Relaxed structures: CuSrH3

In CuSrH3, one Cu atom in 8 was replaced by Cd or Pt. All runs used one cell of 40 atoms, in which the atoms and the lattice relaxed.

Cd substituting for Cu in CuSrH3 (Pm-3m), 1 in 8, relaxed in PBEsol (VASP):
{"group": "Pm-3m", "cell": {"a": 7.512}, "sites": [["Cd", "1a", 0, 0, 0], ["Cu", "1b", 0.5, 0.5, 0.5], ["Cu", "3c", 0, 0.5, 0.5], ["Cu", "3d", 0, 0, 0.5], ["H", "6e", 0, 0, 0.2757], ["H", "6f", 0.2518, 0.5, 0.5], ["H", "12h", 0, 0.2544, 0.5], ["Sr", "8g", 0.2541, 0.2541, 0.2541]]}

Pt substituting for Cu in CuSrH3 (Pm-3m), 1 in 8, relaxed in PBEsol (VASP):
40
Lattice="7.5539 0 0 0 7.4244 0 0 0 7.4244" pbc="T T T"
H 1.882 5.571 0.032
H 1.885 1.859 0.08
H 1.885 0.077 1.862
Pt 1.89 1.859 1.862
H 3.985 1.859 1.862
Cu 5.658 1.86 1.863
H 7.327 1.859 1.862
H 1.885 3.641 1.862
H 5.658 3.827 1.862
H 0.058 5.571 1.862
Cu 1.883 5.57 1.864
H 3.706 5.571 1.862
Cu 5.66 5.571 1.865
H 5.658 7.314 1.862
H 1.885 1.859 3.645
Sr 3.798 3.729 3.732
Sr 7.522 3.726 3.729
H 1.882 5.571 3.691
Sr 3.798 7.413 3.732
Sr 7.521 7.416 3.73
H 5.658 1.859 3.83
H 5.661 5.57 3.764
H 1.882 0.029 5.574
H 0.058 1.859 5.574
Cu 1.883 1.86 5.573
H 3.706 1.859 5.574
Cu 5.66 1.862 5.574
H 1.882 3.688 5.574
H 5.661 3.761 5.574
H 0.075 5.571 5.574
Cu 1.882 5.572 5.575
H 3.686 5.571 5.574
Cu 5.667 5.572 5.575
H 5.661 7.379 5.574
H 5.658 1.859 7.317
Sr 3.798 3.729 7.416
Sr 7.521 3.726 7.419
H 5.661 5.57 7.382
Sr 3.799 7.413 7.416
Sr 7.521 7.416 7.419
